Tetragonal SrSm2MnO5 from first principles

The starting structure is that of BaPr2CuO5 (P4/mbm), with Pr replaced by Sm, Cu replaced by Mn, and Ba replaced by Sr.

VASP relaxed the atoms and the lattice in PBE+U, with PBE PAW potentials (O, Mn_pv, Sr_sv, Sm_3), a 520 eV cutoff, Gaussian smearing of 0.05 eV, U = 3.9 eV on Mn d and 4×4×4 k-points along the computed cell's own vectors. r2SCAN was run once at that geometry, with no U, from the same starting spins. The spins are collinear and spin–orbit coupling is left out, so no moment has an orbital part. An atom's moment is the part within a sphere round it, so the atoms' moments needn't add up to the cell's. In a test, such moments on V to Ni lay typically 0.2 to 0.4 μB from measured ordered moments. In a test, a search of spin orders like the one below ended with antiparallel spins for three in four known antiferromagnets, and with parallel ones for seven in eight ferromagnets.

Computing times, on virtual CPUs of a shared server
Method | k-points | Work | Runs | Total CPU time
PBE+U (VASP) | 4×4×4 | 1 cell of 18 atoms, relaxed | 3 | 48 min
r2SCAN (VASP) | 4×4×4 | 1 cell of 18 atoms, fixed geometry | 1 | 44 min
A total includes any relaxation, mostly from another method's geometry, and further runs for band edges, spin states, other properties or references, whose cells and meshes can differ.

The 4f electrons of Sm are frozen in the core, as in Sm³⁺, so no computed moment includes theirs. By Hund's rules the free ion has 0.71 μB, from spin and orbit together, and a crystal's field can lower that. The PBE+U formation energy is against the pure elements, each relaxed by the same method but with no U on Mn. It includes the fitted corrections of Wang et al. (2021) that the Materials Project uses: −0.687 eV for each O and −1.668 eV for each Mn. In a test on known compounds, such values lay typically 0.05 eV per atom from measured enthalpies, and over 0.18 in one case of ten. It doesn't show whether the crystal is stable against other compounds.

The crystal is tetragonal (P4/mbm). Its 18-atom cell in JSON:
{"lattice_angstrom": [[6.6677, 0.0, 0.0], [0.0, 6.6677, 0.0], [0.0, 0.0, 5.7255]], "species": ["O", "O", "O", "O", "O", "O", "O", "O", "O", "O", "Mn", "Mn", "Sr", "Sr", "Sm", "Sm", "Sm", "Sm"], "fractional": [[0.1389, 0.6389, 0.2426], [0.8611, 0.3611, 0.2426], [0.3611, 0.1389, 0.2426], [0.6389, 0.8611, 0.2426], [0.1389, 0.6389, 0.7574], [0.6389, 0.8611, 0.7574], [0.3611, 0.1389, 0.7574], [0.8611, 0.3611, 0.7574], [0.0, 0.0, 0.5], [0.5, 0.5, 0.5], [0.0, 0.5, 0.0], [0.5, 0.0, 0.0], [0.5, 0.5, 0.0], [0.0, 0.0, 0.0], [0.3265, 0.8265, 0.5], [0.8265, 0.6735, 0.5], [0.1735, 0.3265, 0.5], [0.6735, 0.1735, 0.5]]}

Spin moments in μB, without the 4f electrons of Sm, in the same order of atoms:
PBE+U: 0.00 0.00 0.00 0.00 0.00 0.00 0.00 0.00 0.01 0.01 2.97 2.97 −0.02 −0.02 0.00 0.00 0.00 0.00
r2SCAN: 0.02 0.02 0.02 0.02 0.02 0.02 0.02 0.02 0.01 0.01 2.87 2.87 −0.01 −0.01 0.00 0.00 0.00 0.00

Property | Method and value
Net spin moment of the 18-atom cell, without the 4f electrons of Sm | PBE+U gives 6.00 μB, r2SCAN gives 6.00 μB
Formation energy | PBE+U gives −3.137 eV/atom
Volume | PBE+U gives 14.14 Å³ per atom

In PBE+U the state given has parallel spins, and a gap at the computed k-points. Its spins started with sizes of 5 μB on Mn. The crystal was first relaxed from a start with parallel spins, and one other pattern of signs was then tried at that geometry. The first state is the one given. The other had antiparallel spins that cancel, and lay 10 meV per atom of Mn above it. So small a difference leaves the true order open. The relaxation kept the symmetry of the atoms and their starting spins. Any distortions of under 0.02 Å were then averaged out.